Relaxed structures: GaNbSe4

Biaxial strain was applied to GaNbSe4 in the (100) plane. Positive strain is tensile. Indices refer to the conventional cell of the ordered crystal (P2/m). On the hexagonal axes of the simpler crystal in which Ga and Nb aren't told apart, (100) is of the type {0001}. The atoms and the rest of the lattice relaxed, so that the only stress is the imposed one.

GaNbSe4 (P2/m), -0.8% biaxial strain in the (100) plane, relaxed in PBE+D3(BJ) (VASP):
{"group": "P2/m", "cell": {"a": 5.857, "b": 3.478, "c": 6.461, "beta": 90.84}, "sites": [["Ga", "1a", 0, 0, 0], ["Nb", "1f", 0, 0.5, 0.5], ["Se", "2m", 0.2759, 0, 0.6604], ["Se", "2n", 0.2518, 0.5, 0.1716]]}

GaNbSe4 (P2/m), +0.8% biaxial strain in the (100) plane, relaxed in PBE+D3(BJ) (VASP):
{"group": "P2/m", "cell": {"a": 5.753, "b": 3.534, "c": 6.565, "beta": 91.84}, "sites": [["Ga", "1a", 0, 0, 0], ["Nb", "1f", 0, 0.5, 0.5], ["Se", "2m", 0.2761, 0, 0.6627], ["Se", "2n", 0.2513, 0.5, 0.1759]]}

GaNbSe4 (P2/m), +1.6% biaxial strain in the (100) plane, relaxed in PBE+D3(BJ) (VASP):
{"group": "P2/m", "cell": {"a": 5.704, "b": 3.562, "c": 6.618, "beta": 92.58}, "sites": [["Ga", "1a", 0, 0, 0], ["Nb", "1f", 0, 0.5, 0.5], ["Se", "2m", 0.2758, 0, 0.6653], ["Se", "2n", 0.2511, 0.5, 0.179]]}

GaNbSe4 (P2/m), +1.6% biaxial strain in the (100) plane, other dimensions held, relaxed in PBE+D3(BJ) (VASP):
{"group": "P2/m", "cell": {"a": 5.803, "b": 3.562, "c": 6.617, "beta": 91.33}, "sites": [["Ga", "1a", 0, 0, 0], ["Nb", "1f", 0, 0.5, 0.5], ["Se", "2m", 0.2726, 0, 0.6586], ["Se", "2n", 0.2473, 0.5, 0.1739]]}
